Relaxed structures: PdNiSi2

Biaxial strain was applied to PdNiSi2 in the (100) plane. Positive strain is tensile. Indices refer to the conventional cell of the ordered crystal (Pmc21). The atoms and the rest of the lattice relaxed, so that the only stress is the imposed one.

PdNiSi2 (Pmc21), -1% biaxial strain in the (100) plane, relaxed in PBE (VASP):
{"group": "Pmc2_1", "cell": {"a": 3.438, "b": 5.871, "c": 5.356}, "sites": [["Ni", "2b", 0.5, 0.4442, 0.4922], ["Pd", "2a", 0, 0.0675, 0.5031], ["Si", "2a", 0, 0.3517, 0.1789], ["Si", "2b", 0.5, 0.1911, 0.8257]]}

PdNiSi2 (Pmc21), -2% biaxial strain in the (100) plane, relaxed in PBE (VASP):
{"group": "Pmc2_1", "cell": {"a": 3.484, "b": 5.812, "c": 5.302}, "sites": [["Ni", "2b", 0.5, 0.4439, 0.4914], ["Pd", "2a", 0, 0.0687, 0.5039], ["Si", "2a", 0, 0.3552, 0.1779], ["Si", "2b", 0.5, 0.188, 0.8268]]}

PdNiSi2 (Pmc21), -3% biaxial strain in the (100) plane, relaxed in PBE (VASP):
{"group": "Pmc2_1", "cell": {"a": 3.532, "b": 5.752, "c": 5.248}, "sites": [["Ni", "2b", 0.5, 0.4438, 0.4905], ["Pd", "2a", 0, 0.0699, 0.5048], ["Si", "2a", 0, 0.3591, 0.1769], ["Si", "2b", 0.5, 0.1846, 0.8278]]}

PdNiSi2 (Pmc21), -3% biaxial strain in the (100) plane, other dimensions held, relaxed in PBE (VASP):
{"group": "Pmc2_1", "cell": {"a": 3.396, "b": 5.752, "c": 5.248}, "sites": [["Ni", "2b", 0.5, 0.441, 0.4893], ["Pd", "2a", 0, 0.0691, 0.5053], ["Si", "2a", 0, 0.3542, 0.1763], ["Si", "2b", 0.5, 0.1905, 0.829]]}
